Relaxed structures from a DFT study of Al on Ge's site in GeO2 (P3121)

They can include metastable forms and reference structures, such as a clean host or a free molecule. Learned potentials proposed many of the starting structures, and made any amorphous part.

A periodic cell (AlGe23O48, charge -1), relaxed in r2SCAN:
72
Lattice="-4.9875 -8.6387 0 -9.9751 0 0 0 0 -11.3487" pbc="T T T"
Ge -13.589 -6.275 -11.3
Ge -11.084 -1.942 -11.336
Ge -6.131 -1.861 -11.33
O -4.24 -4.667 -10.891
O -1.751 -0.37 -10.865
O -9.23 -4.679 -10.848
O -6.782 -0.349 -10.846
O -6.293 -2.983 -9.959
O -13.783 -7.304 -9.935
O -8.778 -7.304 -9.947
O -11.288 -3.005 -9.942
Al -12.771 -8.636 -9.456
Ge -7.74 -8.637 -9.457
Ge -5.247 -4.308 -9.49
Ge -10.234 -4.326 -9.427
O -11.277 -5.652 -8.956
O -6.298 -5.631 -8.974
O -8.793 -1.328 -8.974
O -3.787 -1.334 -8.968
O -11.756 -8.287 -8.078
O -6.739 -8.265 -8.051
O -4.243 -3.958 -8.068
O -9.228 -3.968 -8.026
Ge -11.113 -6.774 -7.586
Ge -6.093 -6.694 -7.582
Ge -8.6 -2.363 -7.614
Ge -3.612 -2.396 -7.566
O -9.42 -6.95 -7.086
O -4.432 -6.943 -7.07
O -6.936 -2.658 -7.072
O -1.939 -2.629 -7.07
O -11.896 -6.02 -6.17
O -6.921 -6.022 -6.168
O -9.4 -1.724 -6.151
O -4.435 -1.704 -6.163
Ge -8.602 -6.254 -5.694
Ge -13.566 -6.249 -5.682
Ge -11.071 -1.942 -5.675
Ge -6.12 -1.931 -5.697
O -9.218 -4.689 -5.172
O -4.232 -4.682 -5.19
O -6.729 -0.362 -5.181
O -1.738 -0.375 -5.183
O -13.774 -7.307 -4.277
O -8.777 -7.309 -4.281
O -11.278 -2.999 -4.27
O -6.29 -2.979 -4.278
Ge -10.236 -4.33 -3.776
Ge -5.248 -4.309 -3.791
Ge -7.746 0 -3.784
Ge -2.75 -0.001 -3.783
O -11.275 -5.661 -3.289
O -6.287 -5.643 -3.298
O -8.783 -1.333 -3.291
O -3.789 -1.33 -3.286
O -11.717 -8.277 -2.387
O -6.726 -8.263 -2.383
O -9.222 -3.956 -2.377
O -4.232 -3.949 -2.394
Ge -11.108 -6.709 -1.868
Ge -6.083 -6.697 -1.891
Ge -8.578 -2.391 -1.885
Ge -3.618 -2.385 -1.871
O -9.423 -6.937 -1.403
O -4.413 -6.918 -1.411
O -6.909 -2.624 -1.396
O -1.938 -2.617 -1.398
O -11.925 -5.984 -0.494
O -6.928 -6.011 -0.497
O -9.421 -1.699 -0.498
O -4.437 -1.687 -0.48
Ge -8.602 -6.242 0

A periodic cell (AlGe23O48, charge +1), relaxed in r2SCAN:
72
Lattice="-4.9875 -8.6387 0 -9.9751 0 0 0 0 -11.3487" pbc="T T T"
Ge -11.066 -1.941 -11.346
O -9.245 -4.705 -10.866
O -4.221 -4.674 -10.862
O -1.722 -0.368 -10.86
O -6.738 -0.398 -10.803
O -13.805 -7.364 -10.033
O -8.81 -7.343 -9.979
O -6.301 -3.014 -9.971
O -11.285 -2.998 -9.945
Ge -10.252 -4.341 -9.461
Ge -5.253 -4.335 -9.465
Al -7.812 -0.027 -9.471
Ge -2.766 -0.019 -9.473
O -6.312 -5.658 -8.985
O -11.329 -5.64 -8.956
O -3.803 -1.355 -8.983
O -8.811 -1.335 -8.912
O -11.763 -8.267 -8.113
O -6.754 -8.286 -8.059
O -9.219 -4.008 -8.062
O -4.251 -3.974 -8.052
Ge -11.114 -6.734 -7.576
Ge -6.123 -6.711 -7.579
Ge -8.614 -2.425 -7.564
Ge -3.617 -2.403 -7.569
O -9.424 -6.935 -7.115
O -4.439 -6.936 -7.104
O -6.937 -2.672 -7.065
O -1.943 -2.639 -7.073
O -11.922 -6.044 -6.159
O -6.938 -6.021 -6.171
O -4.443 -1.682 -6.181
O -9.419 -1.735 -6.14
Ge -8.619 -6.247 -5.696
Ge -3.634 -6.24 -5.69
Ge -6.115 -1.929 -5.69
Ge -1.133 -1.93 -5.671
O -9.266 -4.681 -5.214
O -4.26 -4.669 -5.201
O -6.769 -0.359 -5.215
O -1.757 -0.352 -5.202
O -13.807 -7.305 -4.289
O -8.813 -7.305 -4.292
O -11.289 -2.972 -4.253
O -6.29 -2.957 -4.259
Ge -12.753 -8.628 -3.794
Ge -7.758 -8.625 -3.797
Ge -10.239 -4.306 -3.784
Ge -5.251 -4.298 -3.78
O -11.296 -5.627 -3.292
O -6.31 -5.62 -3.299
O -8.803 -1.313 -3.275
O -3.799 -1.325 -3.298
O -11.717 -8.268 -2.404
O -6.737 -8.262 -2.398
O -9.193 -3.959 -2.402
O -4.22 -3.951 -2.387
Ge -11.084 -6.698 -1.903
Ge -6.106 -6.693 -1.909
Ge -8.573 -2.392 -1.893
Ge -3.584 -2.382 -1.899
O -4.415 -6.908 -1.453
O -9.402 -6.933 -1.438
O -6.889 -2.598 -1.423
O -1.903 -2.614 -1.417
O -11.901 -6.016 -0.494
O -6.913 -6.023 -0.486
O -9.381 -1.728 -0.463
O -4.391 -1.702 -0.478
Ge -8.592 -6.262 -0.015
Ge -3.608 -6.251 -0.012
Ge -6.073 -1.922 0

A periodic cell (AlGe23O48, charge +3, atomic moments summing to 1.7 μB), relaxed in r2SCAN:
72
Lattice="-4.9875 -8.6387 0 -9.9751 0 0 0 0 -11.3487" pbc="T T T"
Ge -1.174 -1.975 -11.282
O -9.42 -4.641 -10.878
O -4.263 -4.357 -10.929
O -1.897 -0.416 -10.874
O -6.383 -0.197 -10.786
O -8.895 -7.254 -9.947
O -6.075 -2.532 -9.879
O -11.343 -2.953 -9.823
Ge -7.759 -8.494 -9.468
Ge -5.267 -4.113 -9.504
Ge -10.343 -4.35 -9.395
O -9.238 -0.243 -9.38
Al -5.85 -0.76 -9.214
O -6.258 -5.494 -9.071
O -8.562 -1.196 -8.983
O -11.345 -5.703 -8.913
O -4.005 -1.077 -8.855
O -9.105 -4.028 -8.156
O -6.741 -8.12 -8.098
O -4.239 -3.838 -8.103
O -11.445 -8.482 -7.922
Ge -6.049 -6.553 -7.653
Ge -11.069 -6.826 -7.568
Ge -3.641 -2.309 -7.526
O -9.337 -6.858 -7.152
O -4.387 -6.834 -7.179
O -1.952 -2.45 -7.135
O -6.954 -2.872 -6.757
Ge -8.663 -3.245 -6.692
O -11.856 -6.109 -6.156
O -6.867 -5.886 -6.22
O -9.457 -1.812 -6.095
O -4.477 -1.629 -6.147
Ge -13.543 -6.285 -5.715
Ge -8.507 -6.288 -5.745
Ge -1.188 -1.853 -5.656
Ge -6.076 -1.949 -5.501
O -9.127 -4.564 -5.352
O -4.176 -4.704 -5.169
O -1.718 -0.256 -5.188
O -6.763 -0.405 -5.075
O -11.382 -3.035 -4.351
O -13.829 -7.307 -4.296
O -8.765 -7.222 -4.28
O -6.103 -2.958 -4.044
Ge -10.268 -4.295 -3.868
Ge -7.765 -8.603 -3.805
Ge -5.23 -4.454 -3.799
Ge -7.847 -0.009 -3.744
O -11.176 -5.748 -3.522
O -3.708 -1.436 -3.469
O -6.371 -5.671 -3.299
O -8.89 -1.348 -3.276
O -9.249 -3.992 -2.474
O -6.857 -8.301 -2.326
O -11.857 -8.25 -2.316
O -4.114 -4.106 -2.317
Ge -11.134 -6.675 -1.998
Ge -3.516 -2.368 -1.996
Ge -6.29 -6.71 -1.86
Ge -8.725 -2.413 -1.879
O -9.515 -6.948 -1.408
O -4.591 -6.794 -1.368
O -7.045 -2.68 -1.376
O -1.921 -2.706 -1.376
Ge -3.744 -5.347 -0.899
O -12.02 -5.69 -0.809
O -4.448 -1.662 -0.718
O -7.078 -5.953 -0.487
O -9.487 -1.741 -0.446
Ge -6.144 -1.69 -0.277
Ge -8.757 -6.189 -0.009

A periodic cell (AlGe23O48, atomic moments summing to 0.9 μB), relaxed in r2SCAN:
72
Lattice="-4.9875 -8.6387 0 -9.9751 0 0 0 0 -11.3487" pbc="T T T"
Ge -3.601 -6.23 -11.346
Ge -11.08 -1.93 -11.336
Ge -6.093 -1.914 -11.342
O -9.225 -4.682 -10.867
O -4.211 -4.648 -10.862
O -1.745 -0.361 -10.861
O -6.747 -0.378 -10.805
O -13.775 -7.321 -9.999
O -8.787 -7.306 -9.95
O -6.292 -2.993 -9.955
O -11.265 -2.984 -9.931
Ge -7.743 -8.636 -9.457
Ge -10.226 -4.323 -9.454
Ge -5.238 -4.311 -9.463
Al -7.805 -0.002 -9.462
O -11.28 -5.64 -8.957
O -6.277 -5.65 -8.984
O -3.792 -1.334 -8.969
O -8.791 -1.315 -8.911
O -11.733 -8.26 -8.118
O -6.74 -8.269 -8.05
O -9.197 -3.984 -8.057
O -4.238 -3.955 -8.048
Ge -11.084 -6.724 -7.573
Ge -6.094 -6.701 -7.579
Ge -8.591 -2.402 -7.566
Ge -3.601 -2.388 -7.562
O -9.408 -6.951 -7.083
O -4.421 -6.943 -7.085
O -6.914 -2.642 -7.071
O -1.926 -2.623 -7.075
O -11.906 -6.037 -6.164
O -6.915 -6.007 -6.175
O -4.423 -1.687 -6.162
O -9.4 -1.738 -6.134
Ge -8.587 -6.251 -5.684
Ge -3.609 -6.249 -5.677
Ge -11.083 -1.937 -5.667
Ge -6.099 -1.929 -5.68
O -9.226 -4.686 -5.191
O -4.233 -4.677 -5.187
O -6.738 -0.357 -5.194
O -1.728 -0.361 -5.185
O -13.779 -7.308 -4.276
O -8.771 -7.303 -4.276
O -11.282 -2.997 -4.266
O -6.283 -2.973 -4.265
Ge -12.732 -8.636 -3.783
Ge -7.729 -8.635 -3.784
Ge -10.231 -4.325 -3.783
Ge -5.243 -4.307 -3.781
O -11.271 -5.66 -3.3
O -6.293 -5.635 -3.298
O -8.785 -1.33 -3.292
O -3.776 -1.332 -3.295
O -11.726 -8.276 -2.374
O -6.715 -8.269 -2.384
O -9.221 -3.956 -2.379
O -4.234 -3.946 -2.377
Ge -11.086 -6.706 -1.886
Ge -6.091 -6.696 -1.898
Ge -8.593 -2.387 -1.889
Ge -3.597 -2.382 -1.884
O -9.409 -6.949 -1.408
O -4.41 -6.9 -1.428
O -6.916 -2.605 -1.4
O -1.925 -2.626 -1.39
O -11.899 -5.997 -0.493
O -6.914 -6.017 -0.489
O -9.407 -1.693 -0.481
O -4.42 -1.676 -0.49
Ge -8.59 -6.25 -0.006

A periodic cell (AlGe23O48, charge +2, atomic moments summing to 0.8 μB), relaxed in r2SCAN:
72
Lattice="-4.9875 -8.6387 0 -9.9751 0 0 0 0 -11.3487" pbc="T T T"
Ge -1.159 -1.953 -11.264
O -4.313 -4.296 -10.959
O -1.796 -0.363 -10.867
O -9.358 -4.637 -10.849
O -6.689 -0.261 -10.744
O -8.822 -7.241 -9.938
O -11.37 -3 -9.851
O -6.162 -2.581 -9.887
Ge -7.731 -8.52 -9.45
Ge -5.249 -4.096 -9.479
Ge -10.371 -4.393 -9.424
O -9.498 -0.71 -9.229
Al -6.696 -0.923 -9.133
O -11.32 -5.789 -8.967
O -6.24 -5.475 -9.04
O -3.811 -1.192 -8.917
O -8.453 -1.446 -8.753
O -6.687 -8.105 -8.097
O -4.198 -3.842 -8.097
O -9.277 -4.083 -8.036
O -11.397 -8.493 -7.852
Ge -10.97 -6.84 -7.573
Ge -6.038 -6.541 -7.618
Ge -3.526 -2.304 -7.57
Ge -8.655 -2.654 -7.291
O -4.357 -6.822 -7.182
O -9.256 -6.855 -7.143
O -6.896 -2.58 -7.083
O -1.864 -2.555 -7.07
O -11.794 -6.122 -6.175
O -6.827 -5.858 -6.183
O -4.377 -1.671 -6.157
O -9.416 -1.704 -6.058
Ge -13.474 -6.309 -5.725
Ge -8.508 -6.162 -5.721
Ge -6.03 -1.913 -5.639
Ge -1.143 -1.903 -5.595
O -9.152 -4.578 -5.233
O -1.709 -0.297 -5.188
O -4.079 -4.727 -5.148
O -6.708 -0.411 -5.066
O -13.79 -7.352 -4.326
O -8.761 -7.215 -4.312
O -6.181 -3.024 -4.268
O -11.312 -3.003 -4.234
Ge -5.223 -4.426 -3.866
Ge -7.784 -8.593 -3.847
Ge -10.228 -4.34 -3.836
Ge -7.807 -0.044 -3.739
O -3.749 -1.403 -3.452
O -11.251 -5.72 -3.448
O -6.343 -5.65 -3.328
O -8.871 -1.355 -3.241
O -6.874 -8.289 -2.355
O -9.269 -4.021 -2.382
O -11.85 -8.257 -2.294
O -4.163 -4.033 -2.328
Ge -11.163 -6.666 -1.957
Ge -3.542 -2.306 -1.968
Ge -6.285 -6.704 -1.9
Ge -8.692 -2.446 -1.859
O -9.551 -6.959 -1.355
O -4.585 -6.764 -1.394
O -6.982 -2.647 -1.41
O -1.958 -2.677 -1.339
Ge -3.769 -5.301 -0.909
O -12.057 -5.69 -0.754
O -4.452 -1.541 -0.687
O -7.068 -5.922 -0.54
O -9.454 -1.791 -0.411
Ge -6.135 -1.668 -0.239
Ge -8.72 -6.195 0

A periodic cell (AlGe53O108, charge -1), relaxed in r2SCAN:
162
Lattice="7.4813 -4.3193 -11.3487 0 8.6387 -11.3487 7.4813 4.3193 11.3487" pbc="T T T"
O 8.048 2.606 -17.508
Ge 6.38 2.386 -17.028
O 5.731 3.95 -16.538
O 6.169 1.33 -15.623
O 3.677 5.646 -15.627
O 8.669 5.653 -15.615
Ge 7.21 0 -15.132
Ge 4.723 4.318 -15.136
Ge 9.704 4.316 -15.132
O 8.662 2.987 -14.636
O 6.168 7.302 -14.642
O 11.158 7.313 -14.636
O 8.223 0.366 -13.732
O 5.729 4.682 -13.733
O 10.713 4.683 -13.727
Ge 8.858 1.928 -13.237
Ge 11.348 6.25 -13.237
Ge 6.339 6.255 -13.225
O 5.543 1.693 -12.748
O 3.058 6.021 -12.748
O 8.021 6.015 -12.749
O 8.038 2.624 -11.836
O 10.52 6.942 -11.838
O 5.534 6.952 -11.829
Ge 8.845 6.707 -11.351
Ge 8.853 -1.957 -11.301
Ge 6.366 2.382 -11.342
Ge 3.838 6.778 -11.333
O 8.218 -0.352 -10.879
O 5.739 3.952 -10.865
O 10.718 3.952 -10.859
O 3.189 8.291 -10.85
O 8.223 8.277 -10.857
O 13.197 8.27 -10.869
O 3.677 5.649 -9.967
O 13.637 5.64 -9.955
O 8.655 -2.978 -9.93
O 6.173 1.327 -9.94
O 11.166 1.333 -9.935
O 8.666 5.65 -9.946
Ge 7.221 -0.012 -9.47
Ge 4.713 4.333 -9.476
Ge 9.708 4.319 -9.457
Al 2.184 8.64 -9.458
Ge 7.205 8.639 -9.458
Ge 12.205 8.639 -9.458
O 6.156 -1.319 -8.96
O 3.684 2.988 -8.98
O 8.667 2.988 -8.967
O 1.173 7.302 -8.981
O 6.176 7.302 -8.971
O 11.159 7.309 -8.967
O 8.216 0.361 -8.054
O 5.731 4.679 -8.067
O 10.716 4.686 -8.054
O 3.198 8.986 -8.072
O 8.224 9.002 -8.059
O 13.198 9.008 -8.048
Ge 6.37 -2.387 -7.569
Ge 3.871 1.94 -7.574
Ge 8.853 1.924 -7.568
Ge 6.349 6.247 -7.566
Ge 1.371 6.277 -7.613
Ge 11.352 6.253 -7.564
O 8.03 -2.624 -7.061
O 5.542 1.695 -7.075
O 10.528 1.697 -7.077
O 3.03 5.969 -7.064
O 8.026 6.012 -7.076
O 13.021 6.011 -7.073
O 5.538 -1.694 -6.168
O 10.541 -1.704 -6.167
O 3.052 2.623 -6.165
O 8.036 2.623 -6.164
O 13.024 2.627 -6.166
O 5.529 6.932 -6.161
O 10.522 6.943 -6.165
Ge 3.867 -1.93 -5.678
Ge 8.873 -1.933 -5.676
Ge 1.377 2.393 -5.677
Ge 6.362 2.386 -5.673
Ge 11.352 2.386 -5.676
Ge 3.844 6.7 -5.691
Ge 8.847 6.708 -5.678
O 3.231 -0.364 -5.19
O 8.232 -0.366 -5.181
O 0.741 3.954 -5.183
O 5.731 3.954 -5.183
O 10.717 3.954 -5.186
O 3.237 8.27 -5.178
O 8.218 8.276 -5.188
O 1.181 1.333 -4.279
O 6.177 1.326 -4.272
O 11.161 1.333 -4.271
O 3.679 5.655 -4.269
O 8.666 5.651 -4.273
O 6.168 9.976 -4.273
Ge 2.223 0.004 -3.783
Ge 7.213 -0.011 -3.785
Ge 12.204 0.002 -3.779
Ge 4.713 4.319 -3.783
Ge 9.708 4.32 -3.783
Ge 7.213 8.65 -3.782
O 3.679 2.984 -3.297
O 8.666 2.989 -3.294
O 13.65 2.989 -3.291
O 6.176 7.313 -3.294
O 11.161 7.307 -3.296
O 8.669 11.625 -3.3
O 3.239 0.369 -2.39
O 8.219 0.363 -2.38
O 13.212 0.37 -2.378
O 5.732 4.685 -2.385
O 10.718 4.685 -2.381
O 8.232 9.004 -2.387
Ge 3.844 1.939 -1.875
Ge 8.847 1.931 -1.889
Ge 13.861 1.933 -1.886
Ge 6.361 6.253 -1.894
Ge 11.352 6.253 -1.891
Ge 8.872 10.572 -1.891
O 0.566 1.712 -1.405
O 5.529 1.707 -1.405
O 10.522 1.695 -1.401
O 3.052 6.016 -1.4
O 8.035 6.015 -1.402
O 5.537 10.332 -1.398
O 8.026 2.627 -0.49
O 13.02 2.627 -0.492
O 3.03 2.669 -0.501
O 5.542 6.944 -0.491
O 10.528 6.941 -0.489
O 8.029 11.261 -0.505
Ge 6.349 2.392 -0.001
Ge 11.351 2.386 -0.002
Ge 3.871 6.7 0.007
Ge 8.852 6.715 0.001
Ge 6.369 11.026 0.002
O 5.73 3.961 0.499
O 10.715 3.954 0.486
O 8.215 8.278 0.486
O 6.176 1.339 1.404
O 11.158 1.33 1.401
O 8.666 5.652 1.401
Ge 4.714 4.308 1.908
Ge 9.707 4.321 1.891
Ge 7.221 8.652 1.903
O 3.677 2.993 2.401
O 8.666 2.99 2.38
O 6.173 7.313 2.374
O 5.741 4.689 3.297
O 10.718 4.689 3.291
O 8.219 8.991 3.311
Ge 3.841 1.862 3.766
Ge 8.846 1.933 3.785
Ge 6.366 6.258 3.775
O 5.536 1.689 4.263
O 10.521 1.697 4.271
O 8.038 6.015 4.271
O 8.022 2.624 5.184
Ge 6.34 2.386 5.659
O 5.729 3.958 6.165

A periodic cell (AlGe53O108, charge +3, atomic moments summing to 1.7 μB), relaxed in r2SCAN:
162
Lattice="7.4813 -4.3193 -11.3487 0 8.6387 -11.3487 7.4813 4.3193 11.3487" pbc="T T T"
O 7.997 2.459 -17.44
Ge 6.278 2.395 -17
O 5.714 3.981 -16.57
O 8.604 5.585 -15.69
O 6.218 1.344 -15.551
O 3.734 5.74 -15.631
Ge 4.701 4.352 -15.16
Ge 7.23 0 -15.139
Ge 9.685 4.322 -15.137
O 6.272 7.26 -14.807
O 8.696 2.904 -14.674
O 11.136 7.25 -14.635
O 5.796 4.65 -13.809
O 8.312 0.308 -13.656
O 10.665 4.647 -13.708
Ge 6.498 6.212 -13.41
Ge 8.864 2.063 -13.154
Ge 11.336 6.209 -13.219
O 5.502 1.729 -12.763
O 2.976 5.988 -12.762
O 8.137 5.98 -12.825
Ge 8.758 -1.021 -12.248
O 5.646 6.912 -12.036
O 7.936 2.749 -11.852
O 10.544 6.933 -11.815
Ge 3.942 6.913 -11.658
Ge 6.256 2.479 -11.359
Ge 8.865 6.681 -11.373
Ge 13.798 6.717 -11.321
O 8.243 -0.062 -10.915
O 10.718 3.929 -10.853
O 5.63 4.072 -10.938
O 8.186 8.234 -10.878
O 13.152 8.293 -10.882
O 3.673 8.412 -10.82
O 8.628 5.636 -9.969
O 11.143 1.289 -9.869
O 6.106 1.437 -9.939
O 3.983 6.095 -9.895
O 13.727 5.74 -9.837
Ge 7.186 0.111 -9.492
Ge 9.698 4.326 -9.464
Ge 4.748 4.506 -9.485
Ge 7.314 8.744 -9.455
Ge 12.161 8.689 -9.471
O 0.763 8.389 -9.367
Al 4.245 7.88 -9.257
O 6.259 -1.33 -9.106
O 8.672 2.986 -8.982
O 3.65 3.229 -8.994
O 11.146 7.343 -8.962
O 1.403 7.422 -8.985
O 6.061 7.527 -8.853
O 8.219 0.389 -8.098
O 10.702 4.705 -8.064
O 5.816 4.787 -8.11
O 8.304 9.05 -8.051
O 13.175 9.075 -8.077
O 3.597 8.771 -7.968
Ge 3.905 2.067 -7.676
Ge 6.375 -2.322 -7.633
Ge 8.901 1.932 -7.584
Ge 11.346 6.265 -7.583
Ge 6.417 6.307 -7.499
O 8.046 -2.593 -7.157
O 5.56 1.819 -7.16
O 10.565 1.679 -7.075
O 8.105 6.176 -7.134
O 13.006 5.959 -7.045
O 3.031 5.76 -6.816
Ge 1.338 5.354 -6.664
O 5.569 -1.563 -6.251
O 3.018 2.738 -6.279
O 8.084 2.639 -6.187
O 13.039 2.623 -6.151
O 10.59 -1.883 -6.148
O 5.529 6.968 -6.142
O 10.586 6.968 -6.147
Ge 8.887 -1.978 -5.735
Ge 3.924 -1.851 -5.698
Ge 1.427 2.269 -5.739
Ge 6.406 2.417 -5.726
Ge 11.358 2.379 -5.66
Ge 8.916 6.762 -5.653
Ge 3.911 6.661 -5.536
O 0.861 4.027 -5.268
O 8.362 -0.369 -5.24
O 3.229 -0.307 -5.176
O 5.782 3.99 -5.22
O 10.743 3.95 -5.172
O 3.223 8.217 -5.158
O 8.229 8.3 -5.164
O 6.208 1.308 -4.368
O 11.173 1.326 -4.251
O 8.654 5.642 -4.322
O 6.158 9.954 -4.268
O 1.248 1.411 -4.229
O 3.742 5.621 -4.124
Ge 7.286 -0.001 -3.891
Ge 12.16 -0.056 -3.797
Ge 2.214 -0.022 -3.764
Ge 4.812 4.26 -3.773
Ge 9.691 4.315 -3.801
Ge 7.182 8.612 -3.772
O 3.779 2.871 -3.433
O 13.734 2.948 -3.399
O 8.624 3.007 -3.309
O 6.155 7.257 -3.304
O 11.145 7.337 -3.328
O 8.608 11.647 -3.286
O 13.18 0.325 -2.386
O 8.197 0.365 -2.421
O 10.7 4.704 -2.402
O 8.183 8.986 -2.363
O 3.167 0.34 -2.312
O 5.77 4.609 -2.337
Ge 3.867 1.92 -1.943
Ge 8.813 1.934 -1.919
Ge 13.72 1.914 -1.935
Ge 6.355 6.214 -1.886
Ge 11.302 6.279 -1.914
Ge 8.761 10.569 -1.888
O 5.486 1.647 -1.362
O 10.484 1.71 -1.42
O 0.458 1.853 -1.421
O 8.034 6.032 -1.406
O 2.976 5.936 -1.265
O 5.517 10.27 -1.349
O 2.963 2.909 -0.764
O 12.93 2.727 -0.598
O 7.997 2.601 -0.494
O 5.525 6.904 -0.487
O 10.503 6.997 -0.512
O 7.989 11.277 -0.48
Ge 6.325 2.405 -0.007
Ge 11.28 2.44 -0.026
Ge 8.833 6.756 -0.009
Ge 3.886 6.664 0.088
O 5.655 3.939 0.504
O 10.661 4.01 0.461
O 8.192 8.321 0.496
O 6.164 1.331 1.406
O 11.132 1.39 1.385
O 8.646 5.728 1.416
Ge 4.669 4.236 1.948
Ge 9.681 4.384 1.879
Ge 7.195 8.636 1.913
O 3.685 2.86 2.418
O 8.663 3.052 2.415
O 6.12 7.332 2.399
O 10.74 4.819 3.23
O 5.725 4.648 3.303
O 8.336 8.82 3.271
Ge 3.966 1.783 3.804
Ge 8.894 2.003 3.818
Ge 6.308 6.228 3.768
O 5.681 1.753 4.244
O 10.575 1.766 4.262
O 7.994 5.971 4.268
O 8.103 2.656 5.253
Ge 6.415 2.397 5.703
O 5.747 3.951 6.189

A periodic cell (AlGe53O108, charge +2, atomic moments summing to 0.8 μB), relaxed in r2SCAN:
162
Lattice="7.4813 -4.3193 -11.3487 0 8.6387 -11.3487 7.4813 4.3193 11.3487" pbc="T T T"
O 8.013 3.651 -20.597
O 8.034 2.586 -17.444
Ge 6.335 2.397 -16.948
O 5.756 3.981 -16.506
O 8.646 5.598 -15.702
O 3.741 5.724 -15.62
O 6.25 1.366 -15.505
Ge 7.195 -0.055 -15.135
Ge 9.704 4.314 -15.148
Ge 4.725 4.36 -15.117
O 6.279 7.258 -14.794
O 8.679 2.932 -14.679
O 11.137 7.251 -14.656
O 5.773 4.695 -13.734
O 10.659 4.658 -13.705
O 8.262 0.316 -13.613
Ge 6.472 6.265 -13.354
Ge 8.822 2.066 -13.17
Ge 11.33 6.221 -13.231
O 7.907 -2.446 -12.753
O 3.015 5.981 -12.772
O 8.109 6.032 -12.77
O 5.484 1.748 -12.709
Ge 8.721 -0.988 -12.247
O 5.616 7.045 -12.014
O 7.921 2.794 -11.866
O 10.559 6.954 -11.822
Ge 3.926 6.93 -11.626
Ge 11.336 2.354 -11.267
Ge 6.251 2.536 -11.334
Ge 13.793 6.707 -11.33
Ge 8.877 6.752 -11.345
O 8.214 -0.033 -10.902
O 5.606 4.122 -10.903
O 8.238 8.318 -10.864
O 13.182 8.293 -10.867
O 10.725 3.948 -10.842
O 3.331 8.347 -10.815
O 11.113 1.287 -9.883
O 6.122 1.507 -9.902
O 8.678 5.698 -9.942
O 13.646 5.688 -9.88
O 3.862 6.058 -9.903
Ge 7.179 0.159 -9.473
Ge 12.19 8.706 -9.458
Ge 9.73 4.377 -9.445
Ge 4.721 4.525 -9.434
Ge 7.278 8.719 -9.436
Al 3.328 7.729 -9.19
O 6.242 -1.267 -9.064
O 8.685 3.051 -8.957
O 3.632 3.232 -8.961
O 6.196 7.408 -8.922
O 11.185 7.361 -8.935
O 1.556 7.214 -8.806
O 8.238 0.431 -8.098
O 10.765 4.728 -8.058
O 5.781 4.789 -8.061
O 13.212 9.114 -8.076
O 8.305 9.054 -8.044
O 3.586 8.808 -7.923
Ge 6.397 -2.283 -7.614
Ge 8.907 1.974 -7.576
Ge 3.873 2.082 -7.622
Ge 6.471 6.325 -7.543
Ge 11.386 6.29 -7.55
Ge 1.341 6.008 -7.35
O 8.078 -2.563 -7.168
O 10.572 1.717 -7.076
O 5.542 1.799 -7.144
O 3.093 6.063 -7.127
O 8.136 6.07 -7.082
O 13.053 6.013 -7.019
O 10.625 -1.829 -6.175
O 5.591 -1.572 -6.211
O 8.079 2.643 -6.17
O 3.023 2.737 -6.22
O 13.047 2.623 -6.122
O 5.603 6.964 -6.142
O 10.6 6.973 -6.12
Ge 8.93 -1.962 -5.74
Ge 3.936 -1.859 -5.68
Ge 1.394 2.366 -5.682
Ge 6.398 2.406 -5.722
Ge 3.941 6.714 -5.658
Ge 11.363 2.386 -5.646
Ge 8.923 6.742 -5.643
O 8.374 -0.366 -5.231
O 5.782 3.98 -5.222
O 10.747 3.957 -5.153
O 3.26 8.248 -5.167
O 8.233 8.286 -5.168
O 3.267 -0.318 -5.145
O 0.79 3.958 -5.134
O 6.209 1.301 -4.36
O 11.16 1.313 -4.256
O 3.668 5.601 -4.322
O 8.685 5.669 -4.266
O 6.182 9.969 -4.262
O 1.213 1.356 -4.247
Ge 7.288 -0.006 -3.887
Ge 12.17 -0.051 -3.792
Ge 2.215 -0.017 -3.764
Ge 4.74 4.282 -3.838
Ge 9.701 4.32 -3.777
Ge 7.196 8.617 -3.776
O 3.729 2.899 -3.433
O 8.639 3 -3.31
O 13.588 2.997 -3.298
O 6.135 7.292 -3.295
O 11.162 7.345 -3.298
O 8.624 11.642 -3.257
O 13.153 0.323 -2.356
O 8.184 0.37 -2.409
O 5.664 4.66 -2.384
O 10.703 4.703 -2.37
O 8.206 8.972 -2.367
O 3.164 0.371 -2.312
Ge 8.799 1.939 -1.906
Ge 13.68 1.917 -1.888
Ge 3.841 1.957 -1.938
Ge 6.314 6.224 -1.897
Ge 11.294 6.284 -1.888
Ge 8.795 10.549 -1.876
O 10.465 1.712 -1.39
O 7.987 5.996 -1.406
O 5.521 10.296 -1.38
O 5.453 1.678 -1.336
O 2.951 5.979 -1.29
O 2.928 2.94 -0.759
O 7.977 2.654 -0.516
O 12.913 2.696 -0.517
O 5.5 6.908 -0.484
O 10.461 6.999 -0.506
O 8.004 11.208 -0.445
Ge 6.321 2.417 0.016
Ge 11.249 2.443 0.011
Ge 8.794 6.726 -0.018
O 5.663 3.971 0.502
O 10.642 4.019 0.486
O 8.154 8.293 0.484
O 6.189 1.369 1.428
O 11.124 1.381 1.413
O 8.615 5.723 1.424
Ge 4.679 4.266 1.945
Ge 9.666 4.399 1.909
Ge 7.127 8.598 1.879
O 3.708 2.872 2.394
O 8.662 3.057 2.433
O 6.096 7.282 2.4
O 10.734 4.83 3.246
O 5.706 4.657 3.328
O 8.187 8.879 3.304
Ge 4.01 1.812 3.782
Ge 8.904 1.99 3.822
Ge 6.332 6.224 3.806
O 5.71 1.763 4.251
O 10.592 1.773 4.27
O 8.017 6.008 4.285
O 8.131 2.657 5.266
Ge 6.441 2.411 5.709
O 5.772 3.963 6.204
